Cd2Cr4O9F2 (C2/m)

The starting structure is that of Pb2Ti4O9F2 (C2/m), with Ti replaced by Cr, and Pb replaced by Cd.

Method
VASP relaxed the atoms and the lattice in PBE+U, with PBE PAW potentials (O, F, Cr_pv, Cd), a 520 eV cutoff, Gaussian smearing of 0.05 eV, U = 3.7 eV on Cr d and 6×6×6 k-points along the computed cell's own vectors. r2SCAN was run once at that geometry, with no U, from the same starting spins. Its potential for Cr has the 3p shell in the core. The spins are collinear and spin–orbit coupling is left out, so no moment has an orbital part. An atom's moment is the part within a sphere round it, so the atoms' moments needn't add up to the cell's. In a test, such moments on V to Ni lay typically 0.2 to 0.4 μB from measured ordered moments. In a test, a search of spin orders like the one below ended with antiparallel spins for three in four known antiferromagnets, and with parallel ones for seven in eight ferromagnets.

Computing times, on virtual CPUs of a shared Intel Xeon server
Method | k-points | Work | Runs | Total CPU time
PBE+U (VASP) | 6×6×6 | 1 cell of 17 atoms, relaxed | 18 | 25 h
r2SCAN (VASP) | 6×6×6 | 1 cell of 17 atoms, fixed geometry | 1 | 3.2 h
A total includes any relaxation, mostly from another method's geometry, and further runs for band edges, spin states, other properties or references, whose cells and meshes can differ.

A machine-learned potential finds that the relaxed structure, once disturbed, distorts and gains about 13 meV per atom or more. In a metal, r2SCAN tends to overstate moments. The PBE+U formation energy is against the pure elements, each relaxed by the same method but with no U on Cr. It includes the fitted corrections of Wang et al. (2021) that the Materials Project uses: −0.687 eV for each O, −0.462 eV for each F and −1.999 eV for each Cr. In a test on known compounds, such values lay typically 0.05 eV per atom from measured enthalpies, and over 0.18 in one case of ten. It doesn't show whether the crystal is stable against other compounds.

Results
Net spin moment of the 17-atom cell: PBE+U gives 8.00 μB, r2SCAN gives 8.00 μB
Formation energy: PBE+U gives −1.924 eV/atom
Volume: PBE+U gives 12.13 Å³ per atom

In PBE+U the state given has parallel spins, and no gap or one of under 0.1 eV. Its spins started with sizes of 4 μB on Cr. The crystal was first relaxed from a start with parallel spins, and two other patterns of signs were then tried at that geometry. The first state is the one given. The nearest other had antiparallel spins that cancel, and lay 16 meV per atom of Cr above it. An order that wasn't tried may lie lower. The relaxation kept the symmetry of the atoms and their starting spins. Any distortions of under 0.02 Å were then averaged out.

Structure
The crystal is monoclinic (C2/m). Its 17-atom cell in JSON:
{"lattice_angstrom": [[0.0, -3.7679, 0.0], [-7.4707, 1.884, -0.0227], [-0.3096, 1.884, -7.3275]], "species": ["O", "O", "O", "O", "O", "O", "O", "O", "O", "F", "F", "Cr", "Cr", "Cr", "Cr", "Cd", "Cd"], "fractional": [[0.1886, 0.1472, 0.23], [0.8114, 0.8528, 0.77], [0.8381, 0.2729, 0.4034], [0.1619, 0.7271, 0.5966], [0.5, 0.0, 0.0], [0.44, 0.5493, 0.3307], [0.56, 0.4507, 0.6693], [0.636, 0.9079, 0.364], [0.364, 0.0921, 0.636], [0.6859, 0.3443, 0.0275], [0.3141, 0.6557, 0.9725], [0.6585, 0.0906, 0.2263], [0.3415, 0.9094, 0.7737], [0.6243, 0.6966, 0.552], [0.3757, 0.3034, 0.448], [0.109, 0.393, 0.8251], [0.891, 0.607, 0.1749]]}

Spin moments in μB, in the same order of atoms:
PBE+U: −0.10 −0.10 −0.09 −0.09 −0.06 −0.05 −0.05 −0.23 −0.23 0.00 0.00 1.60 1.60 2.84 2.84 0.01 0.01
r2SCAN: −0.05 −0.05 −0.07 −0.07 −0.09 −0.02 −0.02 −0.17 −0.17 0.00 0.00 1.58 1.58 2.67 2.67 0.01 0.01